Sn2GeSiN4 (Pma2)

Sn2GeSiN4 was built from Mg2GeSiN4 (Pc; itself made from MgGeN2 by substitution) by replacing Mg by Sn.

The geometry is from PBE (VASP, 520 eV cutoff) under symmetry constraints. Single-point runs followed with the hybrid PBE0@PBE (GPAW). Values from the machine-learned potential SevenNet-0 follow a separate relaxation.

Computing times, on virtual CPUs of a shared server
Method | k-points | One run
PBE (VASP) | 5×4×4 | not given
GLLB-SC (GPAW) | 5×4×4 | 4 min on 4 CPUs
PBE0@PBE (GPAW) | 3×2×3 | 4.7 min on 4 CPUs
SevenNet-0 | n/a | under 1 s on 1 CPU
One run is the wall time to compute the 16-atom cell from scratch, at fixed geometry with those k-points, plus any analysis of its bands, orbitals and charges, which differs between methods.

An atom moved by 1.2 Å as the cell relaxed, so its bonds may not be those that it was built with. The PBE0@PBE k-mesh misses a band edge, which was reached by a step of 0.24 eV along the PBE bands. In PBE, the conduction edge lies off the points of symmetry and was only roughly located, which at times puts the electron mass 10% or more off. In PBE, the valence edge lies off the points of symmetry and was only roughly located, which at times puts the hole mass 10% or more off.

The crystal is orthorhombic (Pma2). Its primitive cell in fractional coordinates:
a, b, c = 5.058, 7.686, 5.612 Å; α, β, γ = 90°, 90°, 90°
N 0.3741 0 0.75
N 0.8586 0.5 0.25
N 0.8586 0.5 0.75
N 0.3741 0 0.25
N 0.3665 0.3356 0.5
N 0.3665 0.6644 0
N 0.8439 0.8588 0
N 0.8439 0.1412 0.5
Sn 0.0554 0.8799 0.5
Sn 0.5547 0.3823 0
Sn 0.5547 0.6177 0.5
Sn 0.0554 0.1201 0
Si 0.5015 0.8766 0
Si 0.5015 0.1234 0.5
Ge 0.0052 0.6384 0
Ge 0.0052 0.3616 0.5

Property | Method and value
Band gap (eV) | PBE gives 0.83, PBE0@PBE gives 1.95
Formation energy (eV/atom) | PBE gives −0.159, SevenNet-0 gives −0.184
Volume per atom (Å³) | PBE gives 13.64, SevenNet-0 gives 13.80
Bulk modulus (GPa) | SevenNet-0 gives 89
Harmonic-mean electron mass (m_e) | PBE gives 0.308
Harmonic-mean hole mass (m_e) | PBE gives 0.69

In PBE the gap is indirect; the valence edge is mainly N p and Sn s.

At 0 K, SevenNet-0 finds no imaginary vibration in a supercell of 64 atoms.